Computed properties of Sn2BiTaO6 (R-3)

This crystal was derived from Pb2BiTaO6 (R-3; itself made from Ba2BiTaO6 by substitution) by replacing Pb by Sn.

Method
r2SCAN: meta-GGA DFT (VASP), gave the structure
PBE0@PBE: hybrid DFT (GPAW), at the r2SCAN geometry
PBE: plane-wave DFT (VASP), relaxed for itself

Computing times, on virtual CPUs of a shared server
Method | k-points | One run
r2SCAN (VASP) | 5×5×5 | not given
r2SCAN (GPAW) | 5×5×5 | 4.7 min on 8 CPUs
PBE (VASP) | 5×5×5 | not given
r2SCAN+rVV10 (VASP) | 5×5×5 | not given
PBE0@PBE (GPAW) | 3×3×3 | 2.3 min on 4 CPUs
One run is the wall time to compute the 10-atom cell from scratch, at fixed geometry with those k-points, plus any analysis of its bands, orbitals and charges, which differs between methods.

A machine-learned potential finds that this structure, once disturbed, distorts and gains at least 34 meV per atom. The PBE0@PBE k-mesh misses a band edge, which was reached by a step of 0.45 eV along the r2SCAN bands. Spin-orbit coupling is left out of the properties listed below, though the crystal holds Bi.

Structure
{"space_group": "R-3 (No. 148, hexagonal axes)", "abc_angstrom": [6.224, 6.224, 13.181], "angles": [90, 90, 120], "sites": [["O", "18f", 0.1099, 0.3986, 0.0707], ["Ta", "3b", 0, 0, 0.5], ["Sn", "6c", 0, 0, 0.2738], ["Bi", "3a", 0, 0, 0]]}

Bi has 6 O at 2.41 Å.

Properties
Band gap (eV): r2SCAN gives 2.21, PBE0@PBE gives 3.51, PBE gives 1.97
Formation energy (eV/atom): r2SCAN gives −1.844, PBE gives −1.714
Volume per atom (Å³): r2SCAN gives 14.74, PBE gives 15.27
Bulk modulus (GPa): PBE gives 73
Harmonic-mean electron mass (m_e): r2SCAN gives 0.982
Harmonic-mean hole mass (m_e): r2SCAN gives 0.58, PBE gives 0.56

In r2SCAN the gap is indirect; the valence edge is mainly O p and Sn s; the conduction edge is mainly Bi p and Ta d.

Stability
At 0 K, PBE finds it unstable, with imaginary vibration at the zone centre (down to 50i cm⁻¹), though local-orbital PBEsol in the program CP2K finds no imaginary vibration at the zone centre.